Relaxed structures: SnSi3

Biaxial strain was applied to SnSi3 in the (10-10) plane. Positive strain is tensile. The atoms and the rest of the lattice relaxed, so that the only stress is the imposed one.

SnSi3 (P-3m1), relaxed in RPBE (SIESTA):
{"group": "P-3m1", "cell": {"a": 4.094, "c": 13.564}, "sites": [["Si", "2d", "1/3", "2/3", 0.0264], ["Si", "2d", "1/3", "2/3", 0.5272], ["Si", "2d", "1/3", "2/3", 0.7033], ["Sn", "2d", "1/3", "2/3", 0.2224]]}

SnSi3 (P-3m1), -0.5% biaxial strain in the (10-10) plane, relaxed in PBEsol (VASP):
{"group": "C2/m", "cell": {"a": 6.977, "b": 3.995, "c": 13.27, "beta": 90.01}, "sites": [["Si", "4i", 0.166, 0.5, 0.2959], ["Si", "4i", 0.1662, 0.5, 0.9739], ["Si", "4i", 0.1663, 0.5, 0.473], ["Sn", "4i", 0.1663, 0.5, 0.7788]]}

SnSi3 (P-3m1), -1% biaxial strain in the (10-10) plane, relaxed in PBEsol (VASP):
{"group": "C2/m", "cell": {"a": 6.998, "b": 3.974, "c": 13.203, "beta": 90.04}, "sites": [["Si", "4i", 0.1651, 0.5, 0.2959], ["Si", "4i", 0.1658, 0.5, 0.4733], ["Si", "4i", 0.1659, 0.5, 0.9742], ["Sn", "4i", 0.1659, 0.5, 0.7788]]}

SnSi3 (P-3m1), -1.5% biaxial strain in the (10-10) plane, relaxed in PBEsol (VASP):
{"group": "C2/m", "cell": {"a": 7.017, "b": 3.954, "c": 13.136, "beta": 90.05}, "sites": [["Si", "4i", 0.1646, 0.5, 0.2957], ["Si", "4i", 0.1655, 0.5, 0.4734], ["Si", "4i", 0.1656, 0.5, 0.9744], ["Sn", "4i", 0.1654, 0.5, 0.7788]]}

SnSi3 (P-3m1), -1.5% biaxial strain in the (10-10) plane, relaxed in RPBE (SIESTA):
{"group": "C2/m", "cell": {"a": 7.141, "b": 4.033, "c": 13.36, "beta": 90.06}, "sites": [["Si", "4i", 0.1649, 0.5, 0.2962], ["Si", "4i", 0.1658, 0.5, 0.4733], ["Si", "4i", 0.1659, 0.5, 0.9741], ["Sn", "4i", 0.1656, 0.5, 0.7777]]}

SnSi3 (P-3m1), -1.5% biaxial strain in the (10-10) plane, other dimensions held, relaxed in PBEsol (VASP):
{"group": "C2/m", "cell": {"a": 6.953, "b": 3.954, "c": 13.136, "beta": 90.0}, "sites": [["Si", "4i", 0.1651, 0.5, 0.704], ["Si", "4i", 0.1659, 0.5, 0.5266], ["Si", "4i", 0.1659, 0.5, 0.0257], ["Sn", "4i", 0.1659, 0.5, 0.2209]]}
